Relaxed structures: LiErS2

In LiErS2, a fraction x of the Er atoms was replaced by Gd. Every composition used one cell of 16 atoms with 4 of these sites, and the atoms and the lattice relaxed.

LiGdS2 (R-3m), spin-polarized, relaxed in PBEsol (VASP):
{"group": "R-3m", "cell": {"a": 3.907, "c": 18.167}, "sites": [["Gd", "3b", 0, 0, 0.5], ["Li", "3a", 0, 0, 0], ["S", "6c", 0, 0, 0.2514]]}

LiGdS2 (R-3m), spin-polarized, relaxed in r2SCAN (VASP):
{"group": "R-3m", "cell": {"a": 3.948, "c": 18.478}, "sites": [["Gd", "3b", 0, 0, 0.5], ["Li", "3a", 0, 0, 0], ["S", "6c", 0, 0, 0.2509]]}

LiGdS2 (R-3m), spin-polarized, relaxed in HSE06 (VASP):
{"group": "R-3m", "cell": {"a": 3.949, "c": 18.483}, "sites": [["Gd", "3b", 0, 0, 0.5], ["Li", "3a", 0, 0, 0], ["S", "6c", 0, 0, 0.2508]]}
